Relaxed structures: In2GaAs3

Shear strain was applied to In2GaAs3 between [001] and [100]. The strain is the decrease of the right angle between them, in hundredths of a radian. Indices refer to the conventional cell of the ordered crystal (Imm2). On the cubic axes of the simpler crystal in which Ga and In aren't told apart, [001] is of the type <100> and [100] is of the type <110>. Only the atoms relaxed in the strained cells.

In2GaAs3 (Imm2), relaxed in AM05 (VASP):
{"group": "Imm2", "cell": {"a": 4.209, "b": 12.636, "c": 5.967}, "sites": [["As", "2a", 0, 0, 0.2744], ["As", "4d", 0, 0.3406, 0.2371], ["Ga", "2b", 0, 0.5, 0.0013], ["In", "4d", 0, 0.1641, 0.0001]]}

In2GaAs3 (Imm2), relaxed in vdW-DF2 (SIESTA):
{"group": "Imm2", "cell": {"a": 4.415, "b": 13.246, "c": 6.249}, "sites": [["As", "2a", 0, 0, 0.2733], ["As", "4d", 0, 0.3404, 0.2377], ["Ga", "2b", 0, 0.5, 0.0018], ["In", "4d", 0, 0.1642, 0.9998]]}

In2GaAs3 (Imm2), +2.25% shear strain between [001] and [100], relaxed in PBE (our DFT code):
{"group": "Cm", "cell": {"a": 7.322, "b": 12.807, "c": 4.266, "beta": 124.34}, "sites": [["As", "2a", 0.2257, 0.5, 0.7229], ["As", "4b", 0.263, 0.1595, 0.7608], ["Ga", "2a", 0.4984, 0, 0.999], ["In", "4b", 0.5, 0.336, 0.0033]]}

In2GaAs3 (Imm2), +2.25% shear strain between [001] and [100], relaxed in AM05 (VASP):
{"group": "Cm", "cell": {"a": 7.225, "b": 12.635, "c": 4.209, "beta": 124.33}, "sites": [["As", "2a", 0.2257, 0.5, 0.7227], ["As", "4b", 0.263, 0.1594, 0.7607], ["Ga", "2a", 0.4987, 0, 0.9994], ["In", "4b", 0.4999, 0.3359, 0.0032]]}

In2GaAs3 (Imm2), +4.5% shear strain between [001] and [100], relaxed in PBE (our DFT code):
{"group": "Cm", "cell": {"a": 7.244, "b": 12.807, "c": 4.267, "beta": 123.47}, "sites": [["As", "2a", 0.226, 0.5, 0.7202], ["As", "4b", 0.2631, 0.1595, 0.7589], ["Ga", "2a", 0.4982, 0, 0.9991], ["In", "4b", 0.4998, 0.336, 0.0064]]}

In2GaAs3 (Imm2), +4.5% shear strain between [001] and [100], relaxed in AM05 (VASP):
{"group": "Cm", "cell": {"a": 7.148, "b": 12.635, "c": 4.21, "beta": 123.47}, "sites": [["As", "2a", 0.2259, 0.5, 0.7199], ["As", "4b", 0.2631, 0.1595, 0.7587], ["Ga", "2a", 0.4985, 0, 0.9996], ["In", "4b", 0.4997, 0.3359, 0.0065]]}

In2GaAs3 (Imm2), +6.75% shear strain between [001] and [100], relaxed in PBE (our DFT code):
{"group": "Cm", "cell": {"a": 7.166, "b": 12.807, "c": 4.269, "beta": 122.6}, "sites": [["As", "2a", 0.2737, 0, 0.2824], ["As", "4b", 0.2367, 0.3404, 0.2428], ["Ga", "2a", 0.0021, 0.5, 0.0009], ["In", "4b", 0.0004, 0.164, 0.9905]]}

In2GaAs3 (Imm2), +6.75% shear strain between [001] and [100], relaxed in AM05 (VASP):
{"group": "Cm", "cell": {"a": 7.071, "b": 12.635, "c": 4.211, "beta": 122.59}, "sites": [["As", "2a", 0.2263, 0.5, 0.7172], ["As", "4b", 0.2633, 0.1595, 0.7569], ["Ga", "2a", 0.4982, 0, 0.9998], ["In", "4b", 0.4995, 0.3359, 0.0097]]}

In2GaAs3 (Imm2), +6.75% shear strain between [001] and [100], relaxed in r2SCAN (our DFT code):
{"group": "Cm", "cell": {"a": 7.074, "b": 12.638, "c": 4.212, "beta": 122.58}, "sites": [["As", "2a", 0.2258, 0.5, 0.7161], ["As", "4b", 0.2636, 0.1593, 0.7576], ["Ga", "2a", 0.498, 0, 0.9985], ["In", "4b", 0.4995, 0.336, 0.0101]]}

In2GaAs3 (Imm2), +6.75% shear strain between [001] and [100], relaxed in vdW-DF2 (SIESTA):
{"group": "Cm", "cell": {"a": 7.408, "b": 13.246, "c": 4.417, "beta": 122.64}, "sites": [["As", "2a", 0.2725, 0, 0.2807], ["As", "4b", 0.2374, 0.3403, 0.2423], ["Ga", "2a", 0.0025, 0.5, 0.0036], ["In", "4b", 0.0001, 0.1641, 0.9906]]}
